Magnetic moments of Cu2Ni2O3 (Fddd)

The starting structure is that of Cu4O3 (I41/amd), with the Cu on one of its sites replaced by Ni.

VASP relaxed the atoms and the lattice in PBE+U, with PBE PAW potentials (O, Ni_pv, Cu), a 520 eV cutoff, Gaussian smearing of 0.05 eV, U = 6.2 eV on Ni d and 5×5×5 k-points along the computed cell's own vectors. r2SCAN was run once at that geometry, with no U, from the same starting spins. The spins are collinear and spin–orbit coupling is left out, so no moment has an orbital part. An atom's moment is the part within a sphere round it, so the atoms' moments needn't add up to the cell's. In a test, such moments on V to Ni lay typically 0.2 to 0.4 μB from measured ordered moments. In a test, a search of spin orders like the one below ended with antiparallel spins for three in four known antiferromagnets, and with parallel ones for seven in eight ferromagnets.

Computing times, on virtual CPUs of a shared Intel Xeon server
Method | k-points | Work | Runs | Total CPU time
PBE+U (VASP) | 5×5×5 | 1 cell of 14 atoms, relaxed | 10 | 9.6 h
r2SCAN (VASP) | 5×5×5 | 1 cell of 14 atoms, fixed geometry | 1 | 64 min
A total includes any relaxation, mostly from another method's geometry, and further runs for band edges, spin states, other properties or references, whose cells and meshes can differ.

The PBE+U formation energy is against the pure elements, each relaxed by the same method but with no U on Ni. It includes the fitted corrections of Wang et al. (2021) that the Materials Project uses: −0.687 eV for each O and −2.541 eV for each Ni. In a test on known compounds, such values lay typically 0.05 eV per atom from measured enthalpies, and over 0.18 in one case of ten. It doesn't show whether the crystal is stable against other compounds.

The crystal is orthorhombic (Fddd). Its 14-atom cell in JSON:
{"lattice_angstrom": [[-2.9368, 2.9368, 5.0317], [2.9368, -2.9368, 5.0317], [3.0035, 3.0035, -5.0317]], "species": ["O", "O", "O", "O", "O", "O", "Ni", "Ni", "Ni", "Ni", "Cu", "Cu", "Cu", "Cu"], "fractional": [[0.25, 0.75, 0.5], [0.5, 0.5, 0.0], [0.7667, 0.7667, 0.0], [0.5167, 0.0167, 0.5], [0.9833, 0.4833, 0.5], [0.2333, 0.2333, 0.0], [0.375, 0.625, 0.25], [0.875, 0.625, 0.25], [0.375, 0.125, 0.75], [0.375, 0.625, 0.75], [0.375, 0.125, 0.25], [0.875, 0.125, 0.25], [0.875, 0.625, 0.75], [0.875, 0.125, 0.75]]}

Spin moments in μB, in the same order of atoms:
PBE+U: 0.00 0.00 0.00 0.00 0.00 0.00 1.74 1.74 −1.74 −1.74 −0.05 −0.05 0.05 0.05
r2SCAN: 0.00 0.00 0.00 0.00 0.00 0.00 1.34 1.34 −1.34 −1.34 −0.09 −0.09 0.09 0.09

Net spin moment of the 14-atom cell: PBE+U gives 0.00 μB, r2SCAN gives 0.00 μB
Formation energy: PBE+U gives −0.822 eV/atom
Volume: PBE+U gives 12.68 Å³ per atom

In PBE+U the state given has antiparallel spins that cancel, and a gap at the computed k-points. Its spins started with sizes of 3 μB on Ni. The crystal was first relaxed from a start with parallel spins, and two other patterns of signs were then tried at that geometry. The lower lay 5 meV per atom of Ni below the first state, so it was relaxed in its turn and is the one given. The first had parallel spins, with a net moment of 8.00 μB for this cell. So small a difference leaves the true order open. The relaxation kept the symmetry of the atoms and their starting spins. Any distortions of under 0.02 Å were then averaged out. The crystal started in the space group I41/amd and ended in Fddd. That change may belong to this one state at 0 K, and need not be seen in a sample.